Relaxed structures: Mg5Sc4

One point defect at a time was put into Mg5Sc4: Mg vacancy (next to 8 Mg and 4 Sc); Sc-on-Mg antisite (next to 8 Mg and 4 Sc); Mg vacancy (next to 6 Mg and 6 Sc). The perfect cell has 27 atoms. Its lattice was held, and the atoms relaxed.

Mg5Sc4 (I4/mmm), relaxed in PBEsol:
{"group": "I4/mmm", "cell": {"a": 9.403, "c": 4.669}, "sites": [["Mg", "2a", 0, 0, 0], ["Mg", "8h", 0.1663, 0.1663, 0.5], ["Sc", "8i", 0, 0.3353, 0]]}

Mg5Sc4 (I4/mmm), relaxed in r2SCAN+rVV10:
{"group": "I4/mmm", "cell": {"a": 9.404, "c": 4.753}, "sites": [["Mg", "2a", 0, 0, 0], ["Mg", "8h", 0.1648, 0.1648, 0.5], ["Sc", "8i", 0, 0.3336, 0]]}

A neutral Mg vacancy (next to 8 Mg and 4 Sc) in Mg5Sc4 (I4/mmm), 27-atom cell, relaxed in r2SCAN:
{"group": "I4/mmm", "cell": {"a": 9.426, "c": 14.293}, "sites": [["Mg", "4e", 0, 0, 0.3353], ["Mg", "8h", 0.165, 0.165, 0.5], ["Mg", "16m", 0.1645, 0.1645, 0.1697], ["Sc", "8i", 0, 0.3281, 0], ["Sc", "16n", 0, 0.3352, 0.3354]]}

A neutral Mg vacancy (next to 8 Mg and 4 Sc) in Mg5Sc4 (I4/mmm), 27-atom cell, relaxed in PBEsol:
{"group": "I4/mmm", "cell": {"a": 9.403, "c": 14.006}, "sites": [["Mg", "4e", 0, 0, 0.3351], ["Mg", "8h", 0.1661, 0.1661, 0.5], ["Mg", "16m", 0.1654, 0.1654, 0.169], ["Sc", "8i", 0, 0.3312, 0], ["Sc", "16n", 0, 0.3366, 0.3353]]}

A neutral Mg vacancy (next to 8 Mg and 4 Sc) in Mg5Sc4 (I4/mmm), 27-atom cell, relaxed in r2SCAN+rVV10:
{"group": "I4/mmm", "cell": {"a": 9.404, "c": 14.259}, "sites": [["Mg", "4e", 0, 0, 0.3353], ["Mg", "8h", 0.165, 0.165, 0.5], ["Mg", "16m", 0.1644, 0.1644, 0.1697], ["Sc", "8i", 0, 0.3274, 0], ["Sc", "16n", 0, 0.3351, 0.3354]]}

A neutral Sc-on-Mg antisite (next to 8 Mg and 4 Sc) in Mg5Sc4 (I4/mmm), 27-atom cell, relaxed in r2SCAN:
{"group": "I4/mmm", "cell": {"a": 9.426, "c": 14.293}, "sites": [["Mg", "4e", 0, 0, 0.3339], ["Mg", "8h", 0.1645, 0.1645, 0.5], ["Mg", "16m", 0.1652, 0.1652, 0.169], ["Sc", "2a", 0, 0, 0], ["Sc", "8i", 0, 0.3338, 0], ["Sc", "16n", 0, 0.3338, 0.3342]]}

A neutral Sc-on-Mg antisite (next to 8 Mg and 4 Sc) in Mg5Sc4 (I4/mmm), 27-atom cell, relaxed in PBEsol:
{"group": "I4/mmm", "cell": {"a": 9.403, "c": 14.006}, "sites": [["Mg", "4e", 0, 0, 0.3336], ["Mg", "8h", 0.1659, 0.1659, 0.5], ["Mg", "16m", 0.1665, 0.1665, 0.1689], ["Sc", "2a", 0, 0, 0], ["Sc", "8i", 0, 0.3347, 0], ["Sc", "16n", 0, 0.3352, 0.3341]]}

A neutral Sc-on-Mg antisite (next to 8 Mg and 4 Sc) in Mg5Sc4 (I4/mmm), 27-atom cell, relaxed in r2SCAN+rVV10:
{"group": "I4/mmm", "cell": {"a": 9.404, "c": 14.259}, "sites": [["Mg", "4e", 0, 0, 0.3339], ["Mg", "8h", 0.1645, 0.1645, 0.5], ["Mg", "16m", 0.1652, 0.1652, 0.169], ["Sc", "2a", 0, 0, 0], ["Sc", "8i", 0, 0.3335, 0], ["Sc", "16n", 0, 0.3337, 0.3342]]}

A neutral Mg vacancy (next to 6 Mg and 6 Sc) in Mg5Sc4 (I4/mmm), 27-atom cell, relaxed in r2SCAN:
{"group": "Fmm2", "cell": {"a": 13.33, "b": 14.293, "c": 13.33}, "sites": [["Mg", "4a", 0, 0, 0.3355], ["Mg", "4a", 0, 0, 0.9996], ["Mg", "8c", 0, 0.1635, 0.4992], ["Mg", "8c", 0, 0.1652, 0.1669], ["Mg", "8c", 0, 0.1725, 0.8371], ["Mg", "8d", 0.1672, 0, 0.5017], ["Mg", "16e", 0.1633, 0.166, 0.0006], ["Sc", "8d", 0.1542, 0, 0.824], ["Sc", "8d", 0.1685, 0, 0.1681], ["Sc", "16e", 0.1664, 0.1689, 0.6663], ["Sc", "16e", 0.1715, 0.1636, 0.3342]]}

A neutral Mg vacancy (next to 6 Mg and 6 Sc) in Mg5Sc4 (I4/mmm), 27-atom cell, relaxed in PBEsol:
{"group": "Fmm2", "cell": {"a": 13.298, "b": 14.006, "c": 13.298}, "sites": [["Mg", "4a", 0, 0, 0.3338], ["Mg", "4a", 0, 0, 0], ["Mg", "8c", 0, 0.1624, 0.5001], ["Mg", "8c", 0, 0.1651, 0.1679], ["Mg", "8c", 0, 0.1716, 0.8351], ["Mg", "8d", 0.1682, 0, 0.5015], ["Mg", "16e", 0.1649, 0.1663, 0.0006], ["Sc", "8d", 0.1557, 0, 0.8246], ["Sc", "8d", 0.1691, 0, 0.1688], ["Sc", "16e", 0.167, 0.1688, 0.667], ["Sc", "16e", 0.172, 0.1639, 0.3334]]}

A neutral Mg vacancy (next to 6 Mg and 6 Sc) in Mg5Sc4 (I4/mmm), 27-atom cell, relaxed in r2SCAN+rVV10:
{"group": "Fmm2", "cell": {"a": 13.299, "b": 14.259, "c": 13.299}, "sites": [["Mg", "4a", 0, 0, 0.3355], ["Mg", "4a", 0, 0, 0.9998], ["Mg", "8c", 0, 0.1632, 0.4993], ["Mg", "8c", 0, 0.1651, 0.167], ["Mg", "8c", 0, 0.1727, 0.837], ["Mg", "8d", 0.1671, 0, 0.5018], ["Mg", "16e", 0.1632, 0.1659, 0.0006], ["Sc", "8d", 0.1535, 0, 0.8237], ["Sc", "8d", 0.1684, 0, 0.1681], ["Sc", "16e", 0.1662, 0.1689, 0.6662], ["Sc", "16e", 0.1716, 0.1635, 0.3344]]}
